Hexagonal VPdGa from first principles

This crystal was derived from VIrGa (P-62m) by replacing Ir by Pd.

The geometry is from r2SCAN (our DFT code, 500 eV cutoff) under symmetry constraints. Values from the hybrid HSE06 (our DFT code) and PBEsol (our DFT code) follow a separate relaxation.

Computing times, on virtual CPUs of a shared AMD EPYC server
Method | k-points | One run
r2SCAN (our DFT code) | 5×5×11 | 1.8 min on 1 CPU
r2SCAN (VASP) | 5×5×11 | not given
PBEsol (our DFT code) | 5×5×11 | 58 s on 1 CPU
LAK (VASP) | 5×5×11 | not given
HSE06 (our DFT code) | 5×5×10 | 61 s on 12 CPUs
PBEsol+DMFT (w2dynamics) | 14×6×6 | not given
One run is the wall time to compute the 9-atom cell from scratch, at fixed geometry with those k-points, plus any analysis of its bands, orbitals and charges, which differs between methods. DMFT's k-points and times are for primitive cells, which can have fewer atoms, and one run covers its bands and all the iterations of its loop.

r2SCAN tends to overstate a metal's moments. HSE06 tends to make a metal's bands too wide and its moments too large, so a GGA is often nearer to measurement. The density of states is a broadened average over interpolated bands, and can be 20% or more from the value at the Fermi level itself. The spins were started parallel, and another order may lie lower.

data_VPdGa
_symmetry_space_group_name_H-M 'P-62m'
_symmetry_Int_Tables_number 189
_cell_length_a 7.349
_cell_length_b 7.349
_cell_length_c 2.838
_cell_angle_alpha 90
_cell_angle_beta 90
_cell_angle_gamma 120
loop_
_atom_site_label
_atom_site_fract_x
_atom_site_fract_y
_atom_site_fract_z
V1 0 0.3724 0
Ga1 0 0.7022 0.5
Pd1 0 0 0
Pd2 0.3333 0.6667 0.5

Property | Method and value
Formation energy (eV/atom) | r2SCAN gives −0.316, HSE06 gives −0.507, PBEsol gives −0.299
Spin moment per atom (μB) | r2SCAN gives 0.66, HSE06 gives 0.77, PBEsol gives 0.06
Volume per atom (Å³) | r2SCAN gives 14.75, HSE06 gives 15.24, PBEsol gives 13.96
Bulk modulus (GPa) | PBEsol gives 180
Density of states at E_F (states/eV per atom) | r2SCAN gives 0.85, HSE06 gives 0.41, PBEsol gives 1.01
Shear modulus (GPa) | PBEsol gives 59

It has no band gap in r2SCAN, and the states at the Fermi level are mainly V d. It has none in HSE06 either. The machine-learned potential MACE-MPA-0 disagrees on the bulk modulus, giving 123 GPa. Dynamical mean-field theory (PBEsol+DMFT in w2dynamics; U = 5.1 eV and J = 0.7 eV on Pd d; U = 4.9 eV and J = 0.64 eV on V d) describes the paramagnet at 600 K. Such results depend on U and J. The paramagnet is a metal whose quasiparticles are damped, so its mass enhancement is rough. It has a mass enhancement of 2.7 and unscreened d moments of up to 1.7 μB.

At 0 K, PBEsol finds no imaginary vibration at the zone centre, though the machine-learned potential MACE-MPA-0 finds a vibration that is very soft or unstable.